Relaxed structures: InGa6As2Sb5

The amount of Se in InGa6As2Sb5 was varied, by putting it in place of one Sb atom (site 2 of 5) in cells of 56 and 14 atoms. In each cell the atoms and the lattice relaxed.

Se substituting for Sb (site 2 of 5) in InGa6As2Sb5 (R3m), 5% Se, relaxed in r2SCAN:
{"group": "R3m", "cell": {"a": 8.582, "c": 73.459}, "sites": [["As", "3a", 0, 0, 0.1803], ["As", "3a", 0, 0, 0.7498], ["As", "9b", 0, 0.5, 0.1797], ["As", "9b", 0.0003, 0.5002, 0.7496], ["Ga", "3a", 0, 0, 0.0731], ["Ga", "3a", 0, 0, 0.2139], ["Ga", "3a", 0, 0, 0.3584], ["Ga", "3a", 0, 0, 0.6425], ["Ga", "3a", 0, 0, 0.7833], ["Ga", "3a", 0, 0, 0.9279], ["Ga", "9b", 0.0003, 0.5002, 0.7831], ["Ga", "9b", 0.0018, 0.5009, 0.358], ["Ga", "9b", 0.1668, 0.3335, 0.4068], ["Ga", "9b", 0.1668, 0.3336, 0.5463], ["Ga", "9b", 0.1671, 0.3341, 0.9765], ["Ga", "9b", 0.1678, 0.3355, 0.2617], ["In", "3a", 0, 0, 0.5006], ["In", "9b", 0.1674, 0.3347, 0.8341], ["Sb", "3a", 0, 0, 0.0366], ["Sb", "3a", 0, 0, 0.3222], ["Sb", "3a", 0, 0, 0.4621], ["Sb", "3a", 0, 0, 0.892], ["Sb", "9b", 0.0008, 0.5004, 0.3217], ["Sb", "9b", 0.0014, 0.5007, 0.6072], ["Sb", "9b", 0.1668, 0.3336, 0.3705], ["Sb", "9b", 0.1668, 0.3336, 0.7956], ["Sb", "9b", 0.1681, 0.3363, 0.2257], ["Se", "3a", 0, 0, 0.6074]]}

Se substituting for Sb (site 2 of 5) in InGa6As2Sb5 (R3m), 5% Se, relaxed in PBEsol:
{"group": "R3m", "cell": {"a": 8.553, "c": 73.216}, "sites": [["As", "3a", 0, 0, 0.1804], ["As", "3a", 0, 0, 0.7498], ["As", "9b", 0, 0.5, 0.1796], ["As", "9b", 0.0005, 0.5002, 0.7495], ["Ga", "3a", 0, 0, 0.0731], ["Ga", "3a", 0, 0, 0.214], ["Ga", "3a", 0, 0, 0.3584], ["Ga", "3a", 0, 0, 0.6424], ["Ga", "3a", 0, 0, 0.7834], ["Ga", "3a", 0, 0, 0.9279], ["Ga", "9b", 0.0004, 0.5002, 0.7831], ["Ga", "9b", 0.0022, 0.5011, 0.358], ["Ga", "9b", 0.1668, 0.3336, 0.4069], ["Ga", "9b", 0.1669, 0.3338, 0.5462], ["Ga", "9b", 0.1671, 0.3342, 0.9766], ["Ga", "9b", 0.1679, 0.3357, 0.2617], ["In", "3a", 0, 0, 0.5005], ["In", "9b", 0.1676, 0.3351, 0.8341], ["Sb", "3a", 0, 0, 0.0366], ["Sb", "3a", 0, 0, 0.3223], ["Sb", "3a", 0, 0, 0.4621], ["Sb", "3a", 0, 0, 0.8919], ["Sb", "9b", 0.0011, 0.5005, 0.3218], ["Sb", "9b", 0.0017, 0.5009, 0.6073], ["Sb", "9b", 0.1668, 0.3336, 0.3705], ["Sb", "9b", 0.167, 0.3339, 0.7956], ["Sb", "9b", 0.1684, 0.3369, 0.2257], ["Se", "3a", 0, 0, 0.6072]]}

Se substituting for Sb (site 2 of 5) in InGa6As2Sb5 (R3m), 20% Se, relaxed in r2SCAN:
14
Lattice="-2.1571 3.7363 0 2.1571 3.7363 0 -2.1571 -1.2454 -24.0493" pbc="T T T"
Sb 0 2.491 -21.319
Ga -2.157 3.736 -20.421
As -2.157 3.736 -17.958
Ga -2.157 1.245 -17.293
Sb -2.157 1.245 -14.606
Ga 0 2.491 -13.725
Sb 0 2.491 -11.048
Ga -2.157 3.736 -10.215
Se -2.157 3.736 -7.728
Ga 0 4.982 -7.05
Sb 0 4.982 -4.372
Ga 0 2.491 -3.463
As 0 2.491 -1.007
In -2.157 3.736 -0.104

Se substituting for Sb (site 2 of 5) in InGa6As2Sb5 (R3m), 20% Se, relaxed in PBEsol:
14
Lattice="-2.1492 3.7225 0 2.1492 3.7225 0 -2.1492 -1.2408 -23.9563" pbc="T T T"
Sb 0 2.482 -21.24
Ga -2.149 3.723 -20.345
As -2.149 3.723 -17.885
Ga -2.149 1.241 -17.228
Sb -2.149 1.241 -14.551
Ga 0 2.482 -13.672
Sb 0 2.482 -11.006
Ga -2.149 3.723 -10.175
Se -2.149 3.723 -7.691
Ga 0 4.963 -7.023
Sb 0 4.963 -4.356
Ga 0 2.482 -3.452
As 0 2.482 -1
In -2.149 3.723 -0.103
